Crystal record: Ba3Mo2O9 (R-3c)

This crystal was built from Ba3W2O9 (R-3c) by replacing W by Mo.

Structure relaxed by HSE06 in the program VASP. Relaxed separately: r2SCAN (VASP), the machine-learned potential PET-OMAD-S and PBEsol (Quantum ESPRESSO).

Computing times, on virtual CPUs of a shared AMD EPYC server
Method | k-points | One run
HSE06 (VASP) | 2×2×2 | not given
PBEsol (Quantum ESPRESSO) | 3×3×3 | 3.8 min on 8 CPUs
r2SCAN (VASP) | 3×3×3 | not given
HSE06+BSE (VASP) | 3×3×3 | not given
PET-OMAD-S | n/a | under 1 s on 1 CPU
One run is the wall time to compute the 28-atom cell from scratch, at fixed geometry with those k-points, plus any analysis of its bands, orbitals and charges, which differs between methods. Semilocal runs correct the energies, forces and stresses of HSE06 (VASP) for a coarse k-mesh, and a single run's time leaves them out. The time of a method with +BSE in its name includes its semilocal bands and screening, but not the run whose gap it borrows.

The HSE06 k-mesh is coarse, which can put its gap about 0.05 eV off.

{"space_group": "R-3c (No. 167, hexagonal axes)", "abc_angstrom": [10.123, 10.123, 14.01], "angles": [90, 90, 120], "sites": [["O", "18e", 0, 0.1454, 0.75], ["O", "36f", 0.16, 0.0003, 0.0913], ["Ba", "18e", 0, 0.3252, 0.25], ["Mo", "12c", 0, 0, 0.145]]}

Mo has 6 O at 1.78 to 2.08 Å.

Property | HSE06 | r2SCAN | PET-OMAD-S | PBEsol
Band gap (eV) | 4.34 | 3.10 | n/a | 2.78
Formation energy (eV/atom) | −2.621 | −2.835 | n/a | −2.644
Volume per atom (Å³) | 14.80 | 14.74 | 14.40 | 14.41
Bulk modulus (GPa) | n/a | n/a | 75 | n/a
Harmonic-mean hole mass (m_e) | n/a | 5.65 | n/a | n/a

In HSE06 the valence edge is mainly O p; the conduction edge is mainly Mo d. GAM in the program VASP disagrees on the harmonic-mean hole mass, giving 7.45 m_e. Excitons were added by the Bethe-Salpeter equation (HSE06+BSE, in VASP), on PBEsol bands moved rigidly to the gap of HSE06. In tests, such excitons' binding energies lay up to 35% above those of published calculations. The ions are held still. In a polar crystal their screening weakens the real binding, at times severalfold if it is well under 1 eV. The equation's k-mesh and limited bands can put its refractive index 5% off, or 10% near the absorption edge. HSE06's gap is often 1 to 3 eV too narrow in a wide-gap crystal, and about 1 eV in a thin film, which puts the excitons too low by as much, and an index up to 15% too high. In HSE06+BSE, the lowest direct exciton's binding energy is 1.18 eV and the mean refractive index at 589 nm is 2.18. The binding energy counts from the smallest direct gap, and that exciton is dark or weak.

At 0 K, PET-OMAD-S finds no imaginary vibration at the zone centre.